Computed properties of Ac2SeTeH2 (P-3m1)

Ac2SeTeH2 was built from Ac2SeTeF2 (P-3m1) by replacing F by H.

How was it computed?
We optimised the atoms and lattice with plane-wave HSE06 in VASP, keeping the symmetry. We then ran TASK (VASP) on the result. For comparison we relaxed it with r2SCAN (VASP) and the machine-learned potential SevenNet-l3i5.

Computing times, on virtual CPUs of a shared Intel Xeon server
Method | k-points | One run
HSE06 (VASP) | 4×4×2 | 6 min on 2 CPUs
r2SCAN (VASP) | 7×7×3 | 4.2 min on 1 CPU
TASK (VASP) | 7×7×3 | 3.3 min on 1 CPU
M06-SX (VASP) | 4×4×2 | 2.1 min on 16 CPUs
HSE06+BSE (VASP) | 8×8×3 | 19 min on 16 CPUs
SevenNet-l3i5 | n/a | under 1 s on 1 CPU
One run is the wall time to compute the 6-atom cell from scratch, at fixed geometry with those k-points, plus any analysis of its bands, orbitals and charges, which differs between methods. Semilocal runs correct the energies, forces and stresses of HSE06 (VASP) and M06-SX (VASP) for a coarse k-mesh, and a single run's time leaves them out. The time of a method with +BSE in its name includes its semilocal bands and screening, but not the run whose gap it borrows.

Spin-orbit coupling is left out of the properties listed below, though the crystal holds Ac and Te. TASK is a meta-GGA for band gaps, whose exchange depends strongly on the kinetic energy density, with LDA correlation. The HSE06 k-mesh is coarse, which can put its gap about 0.1 eV off.

Where are the atoms?
The crystal is trigonal (P-3m1). Its primitive cell in POSCAR format:
Ac2SeTeH2
1.0
4.3397 0 0
-2.1698 3.7583 0
0 0 8.6281
H Se Te Ac
2 1 1 2
Direct
0.3333 0.6667 0.7375
0.6667 0.3333 0.2625
0 0 0.5
0 0 0
0.3333 0.6667 0.2644
0.6667 0.3333 0.7356

What does the calculation predict?
Property | HSE06 | r2SCAN | SevenNet-l3i5 | TASK
Band gap (eV) | 2.91 | 2.61 | n/a | 3.36
Formation energy (eV/atom) | −1.582 | −1.625 | −1.365 | n/a
Volume per atom (Å³) | 23.45 | 23.81 | 23.77 | n/a
Bulk modulus (GPa) | 63 | 63 | 51 | n/a
Harmonic-mean electron mass (m_e) | n/a | 0.323 | n/a | 0.342
Shear modulus (GPa) | 43 | 42 | 28 | n/a
Debye temperature from elasticity (K) | 270 | 268 | 220 | n/a
Highest TO phonon at Γ (cm⁻¹) | n/a | n/a | 884 | n/a

In HSE06 the gap is direct; the valence edge is mainly Te p; the conduction edge is mainly Ac d. Excitons were added by the Bethe-Salpeter equation (HSE06+BSE, in VASP), on r2SCAN bands moved rigidly to the gap of HSE06. The equation's k-mesh and limited bands can put its refractive index 5% off, or 10% near the absorption edge. HSE06's gap is often 1 to 3 eV too narrow in a wide-gap crystal, and about 1 eV in a thin film, which puts the excitons too low by as much, and an index up to 15% too high. In HSE06+BSE, the mean refractive index at 589 nm is 2.97.

What is known of its stability?
At 0 K, PBEsol in the program VASP finds no imaginary vibration at the zone centre.